Relaxed structures: CuFeMn2O6

One point defect at a time was put into CuFeMn2O6: O vacancy (3-fold site); Cu vacancy; Fe-on-Cu antisite. The perfect cell has 40 atoms. Its lattice was held, and the atoms relaxed.

A neutral O vacancy (3-fold site) in CuFeMn2O6 (R3), 40-atom cell, spin-polarized, relaxed in PBEsol:
39
Lattice="-4.8806 2.8178 -4.5662 0 5.6356 4.5662 4.8806 2.8178 -4.5662" pbc="T T T"
Mn 0.021 5.62 -6.992
O 0.658 4.281 -5.772
O -1.466 5.678 -5.757
O 0.849 6.828 -5.74
Cu -0.028 8.462 -5.081
Cu -2.458 4.162 -5.014
Cu 2.398 4.248 -4.893
Fe -0.12 5.596 -4.333
O 1.621 2.944 -3.354
O -0.795 7.106 -3.35
O 1.555 8.405 -3.358
O -3.245 2.926 -3.335
O -0.879 4.201 -3.283
O 3.958 4.183 -3.325
O -3.179 5.586 -3.312
O -0.712 9.804 -3.345
Mn -0.015 2.827 -2.388
Mn -2.427 7.041 -2.418
Mn 2.473 7.127 -2.391
Mn 0.007 8.437 -2.185
Mn -2.439 4.232 -2.136
Mn 2.45 4.165 -2.119
O 3.037 5.7 -1.293
O 0.631 1.493 -1.197
O -1.504 2.938 -1.17
O 0.839 4.056 -1.209
O -1.811 5.705 -1.205
O 0.966 7.148 -1.248
O -3.908 7.18 -1.212
O -1.568 8.244 -1.223
O 3.32 8.305 -1.16
Cu -0.011 5.656 -0.427
Fe 2.452 7.049 0.35
Fe 0.003 2.833 0.375
Fe -2.434 7.047 0.354
O -0.802 4.347 1.232
O 1.563 5.609 1.245
O -0.73 7.01 1.248
Mn 0.021 5.657 2.42

A neutral Cu vacancy in CuFeMn2O6 (R3), 40-atom cell, spin-polarized, relaxed in PBEsol:
{"group": "R3", "cell": {"a": 9.761, "c": 13.699}, "sites": [["Cu", "9b", 0.0024, 0.5022, 0.6363], ["Fe", "3a", 0, 0, 0.3615], ["Fe", "9b", 0.0149, 0.5068, 0.3577], ["Mn", "3a", 0, 0, 0.1529], ["Mn", "3a", 0, 0, 0.8393], ["Mn", "9b", 0.0002, 0.4991, 0.1585], ["Mn", "9b", 0.165, 0.3344, 0.178], ["O", "9b", 0.0058, 0.6904, 0.5797], ["O", "9b", 0.0093, 0.1961, 0.5784], ["O", "9b", 0.011, 0.3396, 0.0893], ["O", "9b", 0.0118, 0.1571, 0.2433], ["O", "9b", 0.0119, 0.8373, 0.088], ["O", "9b", 0.1624, 0.6734, 0.091], ["O", "9b", 0.1631, 0.1578, 0.7604], ["O", "9b", 0.1729, 0.0215, 0.9108]]}

A neutral Fe-on-Cu antisite in CuFeMn2O6 (R3), 40-atom cell, spin-polarized, relaxed in PBEsol:
{"group": "R3", "cell": {"a": 9.761, "c": 13.699}, "sites": [["Cu", "9b", 0.1661, 0.3345, 0.965], ["Fe", "3a", 0, 0, 0.3602], ["Fe", "3a", 0, 0, 0.644], ["Fe", "9b", 0.1682, 0.3406, 0.6928], ["Mn", "3a", 0, 0, 0.159], ["Mn", "3a", 0, 0, 0.8452], ["Mn", "9b", 0.0003, 0.5015, 0.1569], ["Mn", "9b", 0.0003, 0.5014, 0.8422], ["O", "9b", 0.0086, 0.688, 0.5775], ["O", "9b", 0.0088, 0.1833, 0.5789], ["O", "9b", 0.0113, 0.3391, 0.092], ["O", "9b", 0.0116, 0.8398, 0.0913], ["O", "9b", 0.0166, 0.1599, 0.246], ["O", "9b", 0.1581, 0.1528, 0.7529], ["O", "9b", 0.1601, 0.6723, 0.0897], ["O", "9b", 0.1755, 0.0242, 0.912]]}
